Relaxed structures: TaW2Mo

Films of TaW2Mo with (010) faces were cut to different thicknesses. Each has the bulk's composition, and bare surfaces. Indices refer to the conventional cell of the ordered crystal (Imm2). The in-plane lattice was held at the bulk's, and all atoms relaxed.

TaW2Mo (Imm2), relaxed in r2SCAN+SOC:
{"group": "Imm2", "cell": {"a": 3.191, "b": 4.521, "c": 9.023}, "sites": [["Mo", "2a", 0, 0, 0.7522], ["Ta", "2b", 0, 0.5, 0.0004], ["W", "2a", 0, 0, 0.2455], ["W", "2b", 0, 0.5, 0.4983]]}

The (010) surface of TaW2Mo (Imm2), 4.5 Å film, relaxed in r2SCAN:
8
Lattice="3.1923 0 0 0 9.0212 0 0 0 15.2479" pbc="T T F"
Ta 1.596 4.495 6.417
W 0 2.18 6.64
Mo 0 6.828 6.581
W 1.596 9.018 6.656
W 0 4.508 8.592
W 1.596 6.691 8.608
Mo 1.596 2.317 8.667
Ta 0 9.005 8.831

The (010) surface of TaW2Mo (Imm2), 4.5 Å film, relaxed in PBEsol:
8
Lattice="3.1734 0 0 0 8.9722 0 0 0 15.2479" pbc="T T F"
Ta 1.587 4.474 6.432
W 0 2.175 6.635
Mo 0 6.783 6.595
W 1.587 8.967 6.658
W 0 4.481 8.589
W 1.587 6.661 8.613
Mo 1.587 2.297 8.653
Ta 0 8.96 8.816

The (010) surface of TaW2Mo (Imm2), 4.5 Å film, relaxed in r2SCAN+SOC:
8
Lattice="3.1912 0 0 0 9.0224 0 0 0 15.2479" pbc="T T F"
Ta 1.596 4.499 6.422
W 0 2.183 6.643
Mo 0 6.826 6.578
W 1.596 9.016 6.651
W 0 4.505 8.597
W 1.596 6.694 8.605
Mo 1.596 2.315 8.67
Ta 0 9.01 8.826

The (010) surface of TaW2Mo (Imm2), 6.7 Å film, relaxed in r2SCAN:
12
Lattice="3.1923 0 0 0 9.0212 0 0 0 17.4958" pbc="T T F"
Ta 1.596 4.503 6.488
W 1.596 9.019 6.533
W 0 2.194 6.585
Mo 0 6.804 6.576
Mo 1.596 2.273 8.748
W 0 4.5 8.748
W 1.596 6.727 8.748
Ta 0 9.02 8.748
W 0 2.194 10.911
Mo 0 6.804 10.92
Ta 1.596 4.503 11.008
W 1.596 9.019 10.963

The (010) surface of TaW2Mo (Imm2), 6.7 Å film, relaxed in PBEsol:
12
Lattice="3.1734 0 0 0 8.9722 0 0 0 17.4958" pbc="T T F"
Ta 1.587 4.481 6.506
W 0 2.186 6.593
Mo 0 6.765 6.586
W 1.587 8.967 6.55
Mo 1.587 2.26 8.748
W 0 4.476 8.748
W 1.587 6.691 8.748
Ta 0 8.97 8.748
W 0 2.186 10.902
Mo 0 6.765 10.91
W 1.587 8.967 10.946
Ta 1.587 4.481 10.99

The (010) surface of TaW2Mo (Imm2), 6.7 Å film, relaxed in r2SCAN+SOC:
12
Lattice="3.1912 0 0 0 9.0224 0 0 0 17.4958" pbc="T T F"
Ta 1.596 4.51 6.484
W 1.596 9.013 6.53
W 0 2.196 6.587
Mo 0 6.806 6.572
Mo 1.596 2.274 8.748
W 0 4.502 8.748
W 1.596 6.727 8.748
Ta 0 9.019 8.748
W 0 2.196 10.909
Mo 0 6.806 10.924
Ta 1.596 4.51 11.012
W 1.596 9.013 10.966

The (010) surface of TaW2Mo (Imm2), 9.0 Å film, relaxed in r2SCAN:
16
Lattice="3.1923 0 0 0 9.0212 0 0 0 19.7438" pbc="T T F"
W 1.596 0.003 6.548
Ta 1.596 4.496 6.475
W 0 2.181 6.595
Mo 0 6.819 6.569
Mo 1.596 2.266 8.746
W 0 4.499 8.702
W 1.596 6.734 8.715
Ta 0 0.001 8.774
W 0 2.224 11.029
Ta 1.596 4.511 10.97
Mo 0 6.776 10.998
W 1.596 9.01 11.042
W 1.596 6.692 13.149
Mo 1.596 2.309 13.175
W 0 4.513 13.195
Ta 0 9.006 13.268

The (010) surface of TaW2Mo (Imm2), 9.0 Å film, relaxed in PBEsol:
16
Lattice="3.1734 0 0 0 8.9722 0 0 0 19.7438" pbc="T T F"
Ta 1.587 4.474 6.496
W 0 2.174 6.614
Mo 0 6.778 6.592
W 1.587 8.971 6.569
W 0 4.475 8.71
W 1.587 6.7 8.725
Ta 0 0 8.781
Mo 1.587 2.252 8.752
W 0 2.214 11.018
Ta 1.587 4.486 10.963
Mo 0 6.738 10.992
W 1.587 8.961 11.034
W 1.587 6.66 13.13
Mo 1.587 2.292 13.152
W 0 4.485 13.174
Ta 0 8.96 13.248

The (010) surface of TaW2Mo (Imm2), 9.0 Å film, relaxed in r2SCAN+SOC:
16
Lattice="3.1912 0 0 0 9.0224 0 0 0 19.7438" pbc="T T F"
Ta 1.596 4.502 6.472
W 1.596 9.019 6.548
W 0 2.185 6.596
Mo 0 6.817 6.567
Mo 1.596 2.268 8.744
W 0 4.5 8.702
W 1.596 6.734 8.715
Ta 0 0.001 8.771
W 0 2.223 11.029
Ta 1.596 4.512 10.973
Mo 0 6.779 11
W 1.596 9.011 11.042
W 1.596 6.696 13.148
Mo 1.596 2.306 13.177
W 0 4.507 13.196
Ta 0 9.013 13.272

The (010) surface of TaW2Mo (Imm2), 11.2 Å film, relaxed in r2SCAN:
20
Lattice="3.1923 0 0 0 9.0212 0 0 0 21.9917" pbc="T T F"
Ta 1.596 4.502 6.459
W 1.596 9.016 6.534
W 0 2.188 6.577
Mo 0 6.813 6.557
Mo 1.596 2.276 8.735
W 0 4.501 8.71
W 1.596 6.723 8.719
Ta 0 9.019 8.755
W 0 2.226 10.996
Ta 1.596 4.517 10.996
Mo 0 6.778 10.996
W 1.596 9.007 10.996
Ta 0 9.019 13.236
Mo 1.596 2.276 13.257
W 0 4.501 13.282
W 1.596 6.723 13.273
W 0 2.188 15.415
Mo 0 6.813 15.435
Ta 1.596 4.502 15.533
W 1.596 9.016 15.457

The (010) surface of TaW2Mo (Imm2), 11.2 Å film, relaxed in PBEsol:
20
Lattice="3.1734 0 0 0 8.9722 0 0 0 21.9917" pbc="T T F"
Ta 1.587 4.479 6.486
W 0 2.181 6.602
Mo 0 6.772 6.587
W 1.587 8.964 6.563
Mo 1.587 2.262 8.747
W 0 4.476 8.724
W 1.587 6.688 8.734
Ta 0 8.97 8.768
W 0 2.217 10.996
Ta 1.587 4.491 10.996
Mo 0 6.739 10.996
W 1.587 8.959 10.996
Mo 1.587 2.262 13.245
Ta 0 8.97 13.223
W 0 4.476 13.268
W 1.587 6.688 13.258
W 0 2.181 15.39
Mo 0 6.772 15.404
W 1.587 8.964 15.429
Ta 1.587 4.479 15.506

The (010) surface of TaW2Mo (Imm2), 11.2 Å film, relaxed in r2SCAN+SOC:
20
Lattice="3.1912 0 0 0 9.0224 0 0 0 21.9917" pbc="T T F"
Ta 1.596 4.507 6.457
W 1.596 9.013 6.532
W 0 2.191 6.578
Mo 0 6.812 6.558
Mo 1.596 2.276 8.734
W 0 4.5 8.709
W 1.596 6.724 8.718
Ta 0 -0.001 8.752
W 0 2.225 10.996
Ta 1.596 4.519 10.996
Mo 0 6.78 10.996
W 1.596 9.007 10.996
Ta 0 -0.001 13.239
Mo 1.596 2.276 13.258
W 0 4.5 13.282
W 1.596 6.724 13.273
W 0 2.191 15.414
Mo 0 6.812 15.434
Ta 1.596 4.507 15.535
W 1.596 9.013 15.46
